Relaxed structures: AgSe2O5

In AgSe2O5, a fraction x of the Ag atoms was replaced by Cu. Every composition used one cell of 16 atoms with 2 of these sites, and the atoms and the lattice relaxed.

AgSe2O5 (C2/c), relaxed in r2SCAN+D3(BJ) (our DFT code):
{"group": "C2/c", "cell": {"a": 12.369, "b": 5.585, "c": 7.47, "beta": 110.31}, "sites": [["Ag", "4a", 0, 0, 0], ["O", "4e", 0, 0.4258, 0.75], ["O", "8f", 0.1315, 0.2468, 0.5022], ["O", "8f", 0.1331, 0.2482, 0.1473], ["Se", "8f", 0.1413, 0.4284, 0.3294]]}

AgSe2O5 (C2/c), relaxed in rVV10 (our DFT code):
{"group": "C2/c", "cell": {"a": 12.384, "b": 5.649, "c": 7.493, "beta": 109.75}, "sites": [["Ag", "4a", 0, 0, 0], ["O", "4e", 0, 0.4221, 0.75], ["O", "8f", 0.1337, 0.2456, 0.505], ["O", "8f", 0.1373, 0.2474, 0.144], ["Se", "8f", 0.1444, 0.4303, 0.3289]]}

AgSe2O5 (C2/c), relaxed in vdW-DF2 (VASP):
{"group": "C2/c", "cell": {"a": 12.701, "b": 5.724, "c": 7.831, "beta": 109.53}, "sites": [["Ag", "4a", 0, 0, 0], ["O", "4e", 0, 0.4213, 0.75], ["O", "8f", 0.1317, 0.2456, 0.4974], ["O", "8f", 0.1361, 0.2455, 0.148], ["Se", "8f", 0.1422, 0.4273, 0.3266]]}

AgSe2O5 (C2/c), relaxed in r2SCAN+D4 (our DFT code):
{"group": "C2/c", "cell": {"a": 12.374, "b": 5.588, "c": 7.472, "beta": 110.3}, "sites": [["Ag", "4a", 0, 0, 0], ["O", "4e", 0, 0.4261, 0.75], ["O", "8f", 0.1314, 0.2467, 0.5021], ["O", "8f", 0.133, 0.2481, 0.1472], ["Se", "8f", 0.1412, 0.4281, 0.3293]]}

AgSe2O5 (C2/c), relaxed in LDA+U (SIESTA):
{"group": "C2/c", "cell": {"a": 11.893, "b": 5.338, "c": 6.932, "beta": 110.32}, "sites": [["Ag", "4a", 0, 0, 0], ["O", "4e", 0, 0.4039, 0.75], ["O", "8f", 0.1437, 0.239, 0.5265], ["O", "8f", 0.1437, 0.2494, 0.1353], ["Se", "8f", 0.1558, 0.4553, 0.3377]]}

CuAgSe4O10 (P-1), spin-polarized, relaxed in vdW-DF2 (VASP):
{"group": "P-1", "cell": {"a": 5.523, "b": 6.797, "c": 7.952, "alpha": 107.03, "beta": 93.18, "gamma": 111.8}, "sites": [["Ag", "1b", 0, 0, 0.5], ["Cu", "1a", 0, 0, 0], ["O", "2i", 0.1044, 0.7175, 0.3381], ["O", "2i", 0.1101, 0.755, 0.0029], ["O", "2i", 0.3476, 0.2448, 0.1341], ["O", "2i", 0.3709, 0.2659, 0.487], ["O", "2i", 0.4132, 0.0024, 0.7396], ["Se", "2i", 0.2854, 0.7145, 0.1704], ["Se", "2i", 0.4416, 0.7208, 0.6787]]}

CuAgSe4O10 (P-1), spin-polarized, relaxed in r2SCAN+D4 (our DFT code):
{"group": "P-1", "cell": {"a": 5.29, "b": 6.672, "c": 7.61, "alpha": 108.72, "beta": 92.02, "gamma": 111.62}, "sites": [["Ag", "1b", 0, 0, 0.5], ["Cu", "1a", 0, 0, 0], ["O", "2i", 0.1085, 0.7532, 0.001], ["O", "2i", 0.1099, 0.7259, 0.3397], ["O", "2i", 0.3487, 0.2424, 0.141], ["O", "2i", 0.3722, 0.2677, 0.4963], ["O", "2i", 0.4136, 0.0025, 0.7427], ["Se", "2i", 0.2916, 0.7173, 0.1653], ["Se", "2i", 0.4361, 0.7215, 0.6741]]}

CuAgSe4O10 (P-1), spin-polarized, relaxed in HSE06+D3(BJ) (our DFT code):
{"group": "P-1", "cell": {"a": 5.232, "b": 6.633, "c": 7.667, "alpha": 109.49, "beta": 91.39, "gamma": 111.69}, "sites": [["Ag", "1b", 0, 0, 0.5], ["Cu", "1a", 0, 0, 0], ["O", "2i", 0.1017, 0.7489, 0.0058], ["O", "2i", 0.1122, 0.7263, 0.34], ["O", "2i", 0.3499, 0.2453, 0.1458], ["O", "2i", 0.3701, 0.2691, 0.4948], ["O", "2i", 0.4176, 0.0028, 0.7461], ["Se", "2i", 0.2914, 0.7152, 0.1645], ["Se", "2i", 0.4345, 0.7197, 0.6735]]}

CuAgSe4O10 (P-1), spin-polarized, relaxed in LDA+U (SIESTA):
{"group": "P-1", "cell": {"a": 5.164, "b": 6.396, "c": 7.04, "alpha": 70.53, "beta": 89.61, "gamma": 66.79}, "sites": [["Ag", "1b", 0, 0, 0.5], ["Cu", "1a", 0, 0, 0], ["O", "2i", 0.0933, 0.2705, 0.987], ["O", "2i", 0.1055, 0.2954, 0.3607], ["O", "2i", 0.3649, 0.736, 0.1391], ["O", "2i", 0.387, 0.7092, 0.531], ["O", "2i", 0.3884, 0.9963, 0.7471], ["Se", "2i", 0.3025, 0.3147, 0.1578], ["Se", "2i", 0.3909, 0.3082, 0.6654]]}

CuSe2O5 (C2/c), spin-polarized, not the ground state, relaxed in r2SCAN+D3(BJ) (our DFT code):
{"group": "C2/c", "cell": {"a": 12.308, "b": 4.908, "c": 7.823, "beta": 112.13}, "sites": [["Cu", "4a", 0, 0, 0], ["O", "4e", 0, 0.3818, 0.75], ["O", "8f", 0.1258, 0.2284, 0.1563], ["O", "8f", 0.1266, 0.2282, 0.4923], ["Se", "8f", 0.1411, 0.4379, 0.3319]]}

CuSe2O5 (C2/c), spin-polarized, not the ground state, relaxed in rVV10 (our DFT code):
{"group": "C2/c", "cell": {"a": 12.304, "b": 5.039, "c": 7.836, "beta": 111.74}, "sites": [["Cu", "4a", 0, 0, 0], ["O", "4e", 0, 0.3817, 0.75], ["O", "8f", 0.1289, 0.2261, 0.4948], ["O", "8f", 0.1292, 0.2301, 0.1515], ["Se", "8f", 0.1439, 0.4375, 0.3313]]}

CuSe2O5 (C2/c), spin-polarized, not the ground state, relaxed in HSE06+D3(BJ) (our DFT code):
{"group": "C2/c", "cell": {"a": 12.22, "b": 4.904, "c": 7.829, "beta": 112.47}, "sites": [["Cu", "4a", 0, 0, 0], ["O", "4e", 0, 0.3896, 0.75], ["O", "8f", 0.1265, 0.2304, 0.157], ["O", "8f", 0.1278, 0.2257, 0.4903], ["Se", "8f", 0.1419, 0.437, 0.3323]]}
